Relaxed structures: PbSnO2

In PbSnO2, every Pb atom was replaced by Ge, Sr or Cd. Each began in the structure of PbSnO2, and the atoms and the lattice relaxed within its symmetry.

GeSnO2 (Cmc21), unstable to distortion according to a learned potential, relaxed in rVV10:
{"group": "Cmc2_1", "cell": {"a": 4.789, "b": 4.988, "c": 11.432}, "sites": [["Ge", "4a", 0, 0.0039, 0.5068], ["O", "4a", 0, 0.1012, 0.6733], ["O", "4a", 0, 0.3718, 0.0469], ["Sn", "4a", 0, 0.473, 0.2314]]}

CdSnO2 (Cmc21), relaxed in rVV10:
{"group": "Cmc2_1", "cell": {"a": 4.599, "b": 5.109, "c": 10.803}, "sites": [["Cd", "4a", 0, 0.1968, 0.4874], ["O", "4a", 0, 0.2492, 0.0399], ["O", "4a", 0, 0.2767, 0.701], ["Sn", "4a", 0, 0.31, 0.2302]]}

CdSnO2 (Cmc21), held on the lattice of PbSnO2, relaxed in rVV10:
{"group": "Cmc2_1", "cell": {"a": 4.851, "b": 5.237, "c": 11.852}, "sites": [["Cd", "4a", 0, 0.2171, 0.5011], ["O", "4a", 0, 0.2197, 0.0431], ["O", "4a", 0, 0.3137, 0.6922], ["Sn", "4a", 0, 0.283, 0.2221]]}
